Relaxed structures: Mg2Zn3O5

The amount of F in Mg2Zn3O5 was varied, by putting it in place of one O atom (site 1 of 5) in cells of 30 and 10 atoms. In each cell the atoms and the lattice relaxed.

F substituting for O (site 1 of 5) in Mg2Zn3O5 (R3m), 6.67% F, relaxed in PBE:
30
Lattice="-4.9332 2.8498 0.0007 -4.9317 -2.8473 0.0015 1.6409 0.9473 13.4283" pbc="T T T"
Mg -3.366 -0.044 0.047
Mg -6.576 0.095 0.048
Mg -4.852 2.804 0.048
O -6.577 0.001 2.013
O -3.287 0.001 2.011
O -0.001 -0.001 2.011
Mg -4.934 -0.949 2.712
Mg -1.644 -0.947 2.716
Mg -3.287 1.899 2.716
O -4.934 -0.949 4.687
O -1.645 -0.95 4.694
O -3.29 1.899 4.694
Zn -3.293 -1.898 5.378
Zn -4.935 0.946 5.378
Zn -1.643 0.951 5.378
O -3.303 -1.892 7.392
O -4.935 0.934 7.392
O -1.633 0.956 7.392
Zn -6.604 0.015 8.008
Zn -3.266 0.013 8.007
Zn -4.935 2.82 8.007
O -6.6 0.012 10.085
O -3.271 0.011 10.084
O -4.936 2.825 10.084
Zn -4.936 -0.95 10.324
Zn -1.647 -0.951 10.743
Zn -3.292 1.898 10.743
O -1.646 -0.95 12.802
O -3.29 1.898 12.802
F -4.934 -0.949 12.986

F substituting for O (site 1 of 5) in Mg2Zn3O5 (R3m), 20% F, relaxed in PBE:
10
Lattice="-3.3102 0 0 -1.6551 2.8667 0 1.6551 -0.9556 -14.2159" pbc="T T T"
Mg -3.31 1.911 -13.893
O -3.31 1.911 -11.937
Mg -1.655 0.956 -11.217
O -1.655 0.956 -9.254
Zn 0 0 -8.557
O 0 0 -6.568
Zn -3.31 1.911 -5.927
O -3.31 1.911 -3.891
Zn -1.655 0.956 -3.295
F -1.655 0.956 -0.093
